Ca4Mn9O17 (C2)

The starting structure is that of Ca4Fe9O17 (C2), with Fe replaced by Mn.

VASP relaxed the atoms and the lattice in PBE+U, with PBE PAW potentials (O, Ca_pv, Mn_pv), a 520 eV cutoff, Gaussian smearing of 0.05 eV, U = 3.9 eV on Mn d and 4×4×2 k-points along the computed cell's own vectors. r2SCAN was run once at that geometry, with no U, from the same starting spins. The spins are collinear and spin–orbit coupling is left out, so no moment has an orbital part. An atom's moment is the part within a sphere round it, so the atoms' moments needn't add up to the cell's. In a test, such moments on V to Ni lay typically 0.2 to 0.4 μB from measured ordered moments. In a test, a search of spin orders like the one below ended with antiparallel spins for three in four known antiferromagnets, and with parallel ones for seven in eight ferromagnets.

Computing times, on virtual CPUs of a shared server
Method | k-points | Work | Runs | Total CPU time
PBE+U (VASP) | 4×4×2 | 1 cell of 30 atoms, relaxed | 5 | 8.1 h
r2SCAN (VASP) | 4×4×2 | 1 cell of 30 atoms, fixed geometry | 1 | 2.3 h
A total includes any relaxation, mostly from another method's geometry, and further runs for band edges, spin states, other properties or references, whose cells and meshes can differ.

In a metal, r2SCAN tends to overstate moments. The PBE+U formation energy is against the pure elements, each relaxed by the same method but with no U on Mn. It includes the fitted corrections of Wang et al. (2021) that the Materials Project uses: −0.687 eV for each O and −1.668 eV for each Mn. In a test on known compounds, such values lay typically 0.05 eV per atom from measured enthalpies, and over 0.18 in one case of ten. It doesn't show whether the crystal is stable against other compounds.

The crystal is monoclinic, C2 (No. 5), with a = 10.700 Å, b = 6.143 Å, c = 11.420 Å, β = 98.8°. These and the sites are of the conventional cell, and the computed one has 30 atoms.

Element | Site | Position | Spin moment in PBE+U (μB) | Spin moment in r2SCAN (μB)
O | 4c | 0.1683, 0.9968, 0.0140 | −0.07 | 0.01
O | 4c | 0.0156, 0.1580, 0.1696 | −0.02 | 0.04
O | 4c | 0.2043, 0.6461, 0.1688 | −0.03 | 0.03
O | 4c | 0.3628, 0.1832, 0.1693 | −0.02 | 0.04
O | 2a | 0, 0.4985, 0 | −0.07 | 0.00
O | 4c | 0.1757, 0.2556, 0.4051 | −0.03 | 0.04
O | 4c | 0.3736, 0.2579, 0.6037 | 0.03 | 0.11
O | 4c | 0.1006, 0.0186, 0.5898 | −0.09 | −0.03
O | 4c | 0.1012, 0.4858, 0.5883 | −0.07 | 0.00
Ca | 4c | 0.0396, 0.5002, 0.2442 | 0.02 | 0.03
Ca | 4c | 0.2038, 0.9960, 0.2372 | 0.03 | 0.04
Mn | 4c | 0.3320, 0.1621, 0.0003 | 3.91 | 3.75
Mn | 2a | 0, 0.1624, 0 | 3.92 | 3.76
Mn | 4c | 0.3701, 0.4963, 0.2237 | 4.46 | 4.31
Mn | 4c | 0.2521, 0.0098, 0.5062 | 3.91 | 3.77
Mn | 2b | 0, 0.7558, 1/2 | 3.85 | 3.66
Mn | 2b | 0, 0.2535, 1/2 | 3.96 | 3.84

Property | Method and value
Net spin moment of the 30-atom cell | PBE+U gives 37.00 μB, r2SCAN gives 37.00 μB
Formation energy | PBE+U gives −2.380 eV/atom
Volume | PBE+U gives 12.36 Å³ per atom

In PBE+U the state given has parallel spins, and no gap or one of under 0.1 eV. Its spins started with sizes of 5 μB on Mn. The crystal was first relaxed from a start with parallel spins, and two other patterns of signs were then tried at that geometry. The first state is the one given. The nearest other had antiparallel spins that don't cancel, with a net moment of 2.39 μB for this cell, and lay 44 meV per atom of Mn above it. An order that wasn't tried may lie lower. The relaxation kept the symmetry of the atoms and their starting spins. Any distortions of under 0.02 Å were then averaged out.